Relaxed structures: CrHf4NbN6

A uniaxial stress strained CrHf4NbN6 along [0001]. Positive strain is tensile. The atoms and the rest of the lattice relaxed, so that the only stress is the imposed one.

CrHf4NbN6 (P-3m1), spin-polarized, relaxed in PBEsol (VASP):
{"group": "P-3m1", "cell": {"a": 3.15, "c": 14.918}, "sites": [["Cr", "1b", 0, 0, 0.5], ["Hf", "2d", "1/3", "2/3", 0.1686], ["Hf", "2d", "1/3", "2/3", 0.6528], ["N", "2c", 0, 0, 0.2584], ["N", "2d", "1/3", "2/3", 0.4289], ["N", "2d", "1/3", "2/3", 0.9138], ["Nb", "1a", 0, 0, 0]]}

CrHf4NbN6 (P-3m1), -1.2% uniaxial strain along [0001], spin-polarized, relaxed in PBEsol (VASP):
{"group": "P-3m1", "cell": {"a": 3.161, "c": 14.74}, "sites": [["Cr", "1b", 0, 0, 0.5], ["Hf", "2d", "1/3", "2/3", 0.1684], ["Hf", "2d", "1/3", "2/3", 0.6523], ["N", "2c", 0, 0, 0.2585], ["N", "2d", "1/3", "2/3", 0.429], ["N", "2d", "1/3", "2/3", 0.9138], ["Nb", "1a", 0, 0, 0]]}

CrHf4NbN6 (P-3m1), +1.2% uniaxial strain along [0001], spin-polarized, relaxed in PBEsol (VASP):
{"group": "P-3m1", "cell": {"a": 3.138, "c": 15.098}, "sites": [["Cr", "1b", 0, 0, 0.5], ["Hf", "2d", "1/3", "2/3", 0.1689], ["Hf", "2d", "1/3", "2/3", 0.6536], ["N", "2c", 0, 0, 0.2582], ["N", "2d", "1/3", "2/3", 0.4288], ["N", "2d", "1/3", "2/3", 0.9138], ["Nb", "1a", 0, 0, 0]]}

CrHf4NbN6 (P-3m1), +2.4% uniaxial strain along [0001], spin-polarized, relaxed in PBEsol (VASP):
{"group": "P-3m1", "cell": {"a": 3.126, "c": 15.277}, "sites": [["Cr", "1b", 0, 0, 0.5], ["Hf", "2d", "1/3", "2/3", 0.1692], ["Hf", "2d", "1/3", "2/3", 0.6545], ["N", "2c", 0, 0, 0.2579], ["N", "2d", "1/3", "2/3", 0.4287], ["N", "2d", "1/3", "2/3", 0.9138], ["Nb", "1a", 0, 0, 0]]}

CrHf4NbN6 (P-3m1), +2.4% uniaxial strain along [0001], other dimensions held, spin-polarized, relaxed in PBEsol (VASP):
{"group": "P-3m1", "cell": {"a": 3.15, "c": 15.277}, "sites": [["Cr", "1b", 0, 0, 0.5], ["Hf", "2d", "1/3", "2/3", 0.1688], ["Hf", "2d", "1/3", "2/3", 0.6544], ["N", "2c", 0, 0, 0.2579], ["N", "2d", "1/3", "2/3", 0.4283], ["N", "2d", "1/3", "2/3", 0.9137], ["Nb", "1a", 0, 0, 0]]}
